Relaxed structures: MoAs

Films of MoAs with (100) faces were cut to different thicknesses. Each has the bulk's composition, and bare surfaces. The in-plane lattice was held at the bulk's, and all atoms relaxed.

The (100) surface of MoAs (Pnma), 6.1 Å film, relaxed in PBE (GPAW):
8
Lattice="3.3794 0 0 0 6.4327 0 0 0 18.3035" pbc="T T F"
As 2.535 3.728 6.548
Mo 2.535 1.068 7.745
Mo 0.845 5.308 7.796
As 0.845 2.762 8.605
As 2.535 5.978 9.699
Mo 2.535 2.092 10.507
Mo 0.845 4.284 10.558
As 0.845 0.511 11.755

The (100) surface of MoAs (Pnma), 9.1 Å film, relaxed in PBE (GPAW):
12
Lattice="3.3794 0 0 0 6.4327 0 0 0 21.3295" pbc="T T F"
As 2.535 3.703 6.584
Mo 2.535 1.265 7.742
Mo 0.845 5.371 7.74
As 0.845 2.895 8.725
As 2.535 5.96 9.551
Mo 2.535 2.025 10.561
Mo 0.845 4.407 10.769
As 0.845 0.473 11.779
As 2.535 3.538 12.604
Mo 2.535 1.062 13.589
Mo 0.845 5.168 13.588
As 0.845 2.729 14.745

The (100) surface of MoAs (Pnma), 12.1 Å film, relaxed in PBE (GPAW):
16
Lattice="3.3794 0 0 0 6.4327 0 0 0 24.3554" pbc="T T F"
As 2.535 3.683 6.594
Mo 2.535 1.221 7.745
Mo 0.845 5.345 7.758
As 0.845 2.844 8.729
As 2.535 5.934 9.578
Mo 2.535 1.966 10.546
Mo 0.845 4.343 10.74
As 0.845 0.393 11.808
As 2.535 3.61 12.547
Mo 2.535 1.127 13.615
Mo 0.845 5.182 13.81
As 0.845 2.718 14.778
As 2.535 6.061 15.627
Mo 2.535 2.129 16.598
Mo 0.845 4.438 16.611
As 0.845 0.466 17.762
